Relaxed structures: WRu3Ge4

One point defect at a time was put into WRu3Ge4: Ru vacancy; Ge-on-Ru antisite; Ge-on-W antisite. The perfect cell has 32 atoms. Its lattice was held, and the atoms relaxed.

WRu3Ge4 (R3), relaxed in r2SCAN+SOC:
{"group": "R3", "cell": {"a": 6.92, "c": 8.436}, "sites": [["Ge", "3a", 0, 0, 0.9175], ["Ge", "9b", 0.0407, 0.7717, 0.3609], ["Ru", "9b", 0.0793, 0.4061, 0.7932], ["W", "3a", 0, 0, 0.6204]]}

A neutral Ru vacancy in WRu3Ge4 (R3), 32-atom cell, relaxed in r2SCAN:
31
Lattice="0 0 8.4347 -6.9209 3.9958 -2.8116 -6.9209 -3.9958 2.8116" pbc="T T T"
Ge -9.757 0.406 -0.253
Ge -2.806 0.421 -0.208
Ge -5.206 2.236 -0.225
Ge -6.936 0.044 0.701
Ru -11.266 0.415 1.714
Ru -4.31 0.403 1.76
Ge -6.463 2.404 2.474
Ge -5.148 -1.784 2.638
Ge -9.238 -0.57 2.58
Ge -2.335 -0.67 2.724
W -6.859 -0.005 3.188
Ge -6.939 -3.98 3.544
Ge -10.332 2.007 3.474
Ru -8.607 -2.031 4.557
Ru -11.246 -0.427 4.56
Ru -4.247 -0.384 4.605
Ru -7.907 2.567 4.55
Ge -1.712 0.046 5.312
Ge -8.626 0.261 5.327
Ge -6.261 -1.592 5.385
Ge -5.873 1.404 5.372
W -6.903 -3.934 6.077
Ge -10.409 -1.977 6.305
Ru -7.791 1.501 7.344
Ru -7.906 -1.519 7.395
Ru -12.087 -0.053 7.369
Ru -5.127 -0.045 7.37
Ge -5.868 -2.598 8.226
W -10.337 -2.019 8.826
W -3.473 -1.995 8.83
Ru -7.811 -2.458 10.132

A neutral Ru vacancy in WRu3Ge4 (R3), 32-atom cell, relaxed in PBEsol:
31
Lattice="0 0 8.3937 -6.8876 3.9766 -2.7979 -6.8876 -3.9766 2.7979" pbc="T T T"
Ge -9.7 0.406 -0.249
Ge -2.786 0.416 -0.205
Ge -5.18 2.217 -0.225
Ge -6.906 0.043 0.705
Ge -0.02 0.012 0.731
Ru -11.235 0.427 1.699
Ru -4.315 0.417 1.746
Ge -6.421 2.385 2.462
Ge -5.128 -1.781 2.617
Ge -9.212 -0.565 2.569
Ge -2.334 -0.669 2.709
W -6.836 -0.011 3.191
Ge -10.27 1.995 3.453
Ru -8.564 -2.04 4.529
Ru -11.179 -0.418 4.528
Ru -7.878 2.555 4.523
Ru -4.221 -0.376 4.572
Ge -1.704 0.058 5.289
Ge -8.584 0.251 5.313
Ge -5.848 1.399 5.345
Ge -6.221 -1.581 5.359
W -6.869 -3.914 6.054
Ge -10.361 -1.969 6.28
Ru -7.874 -1.504 7.347
Ru -12.028 -0.071 7.326
Ru -5.102 -0.063 7.326
Ru -7.731 1.511 7.307
Ge -5.841 -2.583 8.184
W -10.288 -2.008 8.8
W -3.452 -1.987 8.799
Ru -7.757 -2.434 10.08

A neutral Ge-on-Ru antisite in WRu3Ge4 (R3), 32-atom cell, relaxed in r2SCAN:
32
Lattice="0 0 8.4347 -6.9209 3.9958 -2.8116 -6.9209 -3.9958 2.8116" pbc="T T T"
Ru -7.815 1.469 -1.019
Ge -2.834 0.414 -0.207
Ge -5.201 2.286 -0.229
Ge -6.754 -0.233 0.642
Ge -8.231 1.648 1.458
Ru -7.802 -2.446 1.739
Ru -11.269 0.523 1.743
Ru -4.405 0.521 1.73
Ge -2.408 -0.528 2.529
Ge -5.187 -1.697 2.648
Ge -9.358 -0.719 2.618
Ge -6.186 2.449 2.736
W -6.994 0.068 3.135
W -0.063 -0.036 3.299
Ge -6.93 -3.95 3.584
Ru -8.611 -2.017 4.58
Ru -11.201 -0.434 4.564
Ru -4.32 -0.35 4.583
Ru -7.894 2.607 4.611
Ge -8.643 0.303 5.342
Ge -6.284 -1.629 5.375
Ge -1.752 0.156 5.389
Ge -5.912 1.407 5.406
W -3.469 1.991 6.021
Ge -10.362 -1.989 6.333
Ge -3.48 -1.908 6.328
Ru -5.117 -0.013 7.324
Ru -7.869 -1.566 7.368
Ru -12.129 0.008 7.397
Ge -9.82 0.318 8.091
Ge -5.84 -2.665 8.176
W -3.485 -1.979 8.852

A neutral Ge-on-Ru antisite in WRu3Ge4 (R3), 32-atom cell, relaxed in PBEsol:
32
Lattice="0 0 8.3937 -6.8876 3.9766 -2.7979 -6.8876 -3.9766 2.7979" pbc="T T T"
Ru -7.748 1.482 -1.02
Ge -2.808 0.412 -0.207
Ge -5.186 2.26 -0.225
Ge -6.73 -0.204 0.647
Ge -8.256 1.65 1.491
Ru -7.732 -2.423 1.733
Ru -11.227 0.516 1.719
Ru -4.408 0.529 1.711
Ge -2.406 -0.528 2.53
Ge -5.166 -1.705 2.621
Ge -9.32 -0.721 2.608
Ge -6.156 2.439 2.698
W -6.961 0.064 3.141
W -0.056 -0.025 3.296
Ge -6.895 -3.947 3.571
Ru -11.125 -0.412 4.531
Ru -4.289 -0.356 4.539
Ru -8.566 -2.028 4.555
Ru -7.872 2.595 4.574
Ge -6.246 -1.617 5.349
Ge -8.592 0.291 5.324
Ge -1.738 0.174 5.365
Ge -5.886 1.395 5.369
W -3.458 1.979 6.009
Ge -10.319 -1.978 6.305
Ge -3.455 -1.911 6.299
Ru -7.845 -1.531 7.324
Ru -5.087 -0.038 7.277
Ru -12.06 -0.021 7.353
Ge -9.752 0.316 8.045
Ge -5.819 -2.641 8.141
W -3.465 -1.97 8.828

A neutral Ge-on-W antisite in WRu3Ge4 (R3), 32-atom cell, relaxed in r2SCAN:
{"group": "R3", "cell": {"a": 13.842, "c": 8.435}, "sites": [["Ge", "3a", 0, 0, 0.5682], ["Ge", "3a", 0, 0, 0.9124], ["Ge", "9b", 0.052, 0.7019, 0.6949], ["Ge", "9b", 0.0524, 0.1963, 0.705], ["Ge", "9b", 0.1444, 0.4436, 0.6959], ["Ge", "9b", 0.1447, 0.0196, 0.3436], ["Ge", "9b", 0.1638, 0.8301, 0.255], ["Ru", "9b", 0.0039, 0.8727, 0.1272], ["Ru", "9b", 0.0042, 0.3753, 0.1268], ["Ru", "9b", 0.0353, 0.8412, 0.4662], ["Ru", "9b", 0.1762, 0.7107, 0.4672], ["W", "9b", 0.0042, 0.5051, 0.6246]]}

A neutral Ge-on-W antisite in WRu3Ge4 (R3), 32-atom cell, relaxed in PBEsol:
{"group": "R3", "cell": {"a": 13.775, "c": 8.394}, "sites": [["Ge", "3a", 0, 0, 0.5767], ["Ge", "3a", 0, 0, 0.9123], ["Ge", "9b", 0.0509, 0.7017, 0.6939], ["Ge", "9b", 0.0526, 0.1984, 0.7026], ["Ge", "9b", 0.1428, 0.0189, 0.3453], ["Ge", "9b", 0.1452, 0.4444, 0.6963], ["Ge", "9b", 0.1645, 0.8303, 0.2541], ["Ru", "9b", 0.0056, 0.8731, 0.1278], ["Ru", "9b", 0.0069, 0.3764, 0.1292], ["Ru", "9b", 0.0342, 0.8372, 0.4649], ["Ru", "9b", 0.1773, 0.7111, 0.4678], ["W", "9b", 0.0039, 0.5046, 0.6218]]}

A neutral Ge-on-W antisite in WRu3Ge4 (R3), 32-atom cell, relaxed in r2SCAN+SOC:
{"group": "R3", "cell": {"a": 13.841, "c": 8.436}, "sites": [["Ge", "3a", 0, 0, 0.5672], ["Ge", "3a", 0, 0, 0.9121], ["Ge", "9b", 0.052, 0.702, 0.695], ["Ge", "9b", 0.0523, 0.1959, 0.7051], ["Ge", "9b", 0.1446, 0.4437, 0.6957], ["Ge", "9b", 0.1448, 0.0195, 0.3434], ["Ge", "9b", 0.164, 0.8301, 0.2552], ["Ru", "9b", 0.0041, 0.3751, 0.1267], ["Ru", "9b", 0.0041, 0.8728, 0.1273], ["Ru", "9b", 0.0352, 0.8412, 0.4664], ["Ru", "9b", 0.1762, 0.7107, 0.4676], ["W", "9b", 0.0043, 0.5052, 0.6246]]}
